Relaxed structures: Al5AsSb4

In Al5AsSb4, one Sb atom in 16 (site 4 of 4) was replaced by Si or Sn. All runs used one cell of 40 atoms, in which the atoms and the lattice relaxed.

Si substituting for Sb (site 4 of 4) in Al5AsSb4 (R3m), 1 in 16, relaxed in PBEsol (VASP):
{"group": "R3m", "cell": {"a": 8.535, "c": 52.605}, "sites": [["Al", "3a", 0, 0, 0.0026], ["Al", "3a", 0, 0, 0.2039], ["Al", "3a", 0, 0, 0.3994], ["Al", "3a", 0, 0, 0.597], ["Al", "3a", 0, 0, 0.8007], ["Al", "9b", 0.001, 0.5005, 0.5974], ["Al", "9b", 0.0014, 0.5007, 0.8016], ["Al", "9b", 0.0021, 0.501, 0.9989], ["Al", "9b", 0.1671, 0.3342, 0.5368], ["Al", "9b", 0.1785, 0.3569, 0.732], ["As", "3a", 0, 0, 0.2508], ["As", "9b", 0.1668, 0.3337, 0.5836], ["Sb", "3a", 0, 0, 0.4502], ["Sb", "3a", 0, 0, 0.6477], ["Sb", "3a", 0, 0, 0.8514], ["Sb", "9b", 0.0005, 0.5002, 0.8521], ["Sb", "9b", 0.0056, 0.5028, 0.648], ["Sb", "9b", 0.1673, 0.3345, 0.7828], ["Sb", "9b", 0.169, 0.3381, 0.3827], ["Si", "3a", 0, 0, 0.0489]]}

Sn substituting for Sb (site 4 of 4) in Al5AsSb4 (R3m), 1 in 16, spin-polarized, relaxed in PBEsol (VASP):
{"group": "R3m", "cell": {"a": 8.571, "c": 52.879}, "sites": [["Al", "3a", 0, 0, 0.2029], ["Al", "3a", 0, 0, 0.3999], ["Al", "3a", 0, 0, 0.597], ["Al", "3a", 0, 0, 0.8027], ["Al", "3a", 0, 0, 0.9984], ["Al", "9b", 0.0008, 0.5004, 0.9984], ["Al", "9b", 0.001, 0.5005, 0.2036], ["Al", "9b", 0.1669, 0.3338, 0.1351], ["Al", "9b", 0.1674, 0.3348, 0.9299], ["Al", "9b", 0.1687, 0.3374, 0.7339], ["As", "3a", 0, 0, 0.2496], ["As", "9b", 0.0004, 0.5002, 0.2503], ["Sb", "3a", 0, 0, 0.4504], ["Sb", "3a", 0, 0, 0.6476], ["Sb", "3a", 0, 0, 0.8529], ["Sb", "9b", 0.0019, 0.5009, 0.4509], ["Sb", "9b", 0.1668, 0.3336, 0.9804], ["Sb", "9b", 0.1671, 0.3341, 0.1855], ["Sb", "9b", 0.1674, 0.3349, 0.3823], ["Sn", "3a", 0, 0, 0.048]]}
